Relaxed structures: LiCu2Si

Films of LiCu2Si with (110) faces were cut to different thicknesses. Each has the bulk's composition, and bare surfaces. The in-plane lattice was held at the bulk's, and all atoms relaxed.

LiCu2Si (Fm-3m), relaxed in r2SCAN:
{"group": "Fm-3m", "cell": {"a": 5.702}, "sites": [["Cu", "8c", 0.25, 0.25, 0.25], ["Li", "4a", 0, 0, 0], ["Si", "4b", 0, 0, 0.5]]}

The (110) surface of LiCu2Si (Fm-3m), 4.0 Å film, relaxed in r2SCAN:
8
Lattice="4.0318 0 0 0 5.7018 0 0 0 15.0084" pbc="T T F"
Li 2.016 2.851 5.893
Si 2.016 0 6.546
Cu 0 1.228 6.774
Cu 0 4.474 6.774
Cu 2.016 1.623 8.234
Cu 2.016 4.079 8.234
Si 0 2.851 8.463
Li 0 0 9.116

The (110) surface of LiCu2Si (Fm-3m), 4.0 Å film, relaxed in PBEsol:
8
Lattice="4.0166 0 0 0 5.6804 0 0 0 15.0084" pbc="T T F"
Li 2.008 2.84 5.911
Si 2.008 0 6.544
Cu 0 1.231 6.766
Cu 0 4.45 6.766
Cu 2.008 1.609 8.242
Cu 2.008 4.071 8.242
Si 0 2.84 8.464
Li 0 0 9.097

The (110) surface of LiCu2Si (Fm-3m), 6.0 Å film, relaxed in r2SCAN:
12
Lattice="4.0318 0 0 0 5.7018 0 0 0 17.0169" pbc="T T F"
Li 2.016 2.851 6.041
Si 2.016 0 6.496
Cu 0 1.304 6.602
Cu 0 4.398 6.602
Li 0 0 8.508
Cu 2.016 1.501 8.508
Si 0 2.851 8.508
Cu 2.016 4.201 8.508
Cu 0 1.304 10.415
Cu 0 4.398 10.415
Si 2.016 0 10.521
Li 2.016 2.851 10.976

The (110) surface of LiCu2Si (Fm-3m), 6.0 Å film, relaxed in PBEsol:
12
Lattice="4.0166 0 0 0 5.6804 0 0 0 17.0169" pbc="T T F"
Li 2.008 2.84 6.055
Si 2.008 0 6.511
Cu 0 1.311 6.602
Cu 0 4.369 6.602
Li 0 0 8.508
Cu 2.008 1.493 8.508
Si 0 2.84 8.508
Cu 2.008 4.187 8.508
Cu 0 1.311 10.415
Cu 0 4.369 10.415
Si 2.008 0 10.506
Li 2.008 2.84 10.962

The (110) surface of LiCu2Si (Fm-3m), 8.0 Å film, relaxed in r2SCAN:
16
Lattice="4.0318 0 0 0 5.7018 0 0 0 19.0253" pbc="T T F"
Li 2.016 2.851 6.005
Si 2.016 0 6.403
Cu 0 1.253 6.682
Cu 0 4.449 6.682
Cu 2.016 1.444 8.328
Cu 2.016 4.258 8.328
Si 0 2.851 8.462
Li 0 0 8.742
Li 2.016 2.851 10.283
Si 2.016 0 10.563
Cu 0 1.407 10.698
Cu 0 4.295 10.698
Cu 2.016 1.598 12.343
Cu 2.016 4.103 12.343
Si 0 2.851 12.622
Li 0 0 13.021

The (110) surface of LiCu2Si (Fm-3m), 8.0 Å film, relaxed in PBEsol:
16
Lattice="4.0166 0 0 0 5.6804 0 0 0 19.0253" pbc="T T F"
Li 2.008 2.84 6.033
Si 2.008 0 6.419
Cu 0 1.261 6.688
Cu 0 4.42 6.688
Cu 2.008 1.435 8.345
Cu 2.008 4.245 8.345
Si 0 2.84 8.487
Li 0 0 8.732
Li 2.008 2.84 10.293
Si 2.008 0 10.539
Cu 0 1.405 10.68
Cu 0 4.275 10.68
Cu 2.008 1.58 12.338
Cu 2.008 4.101 12.338
Si 0 2.84 12.607
Li 0 0 12.992
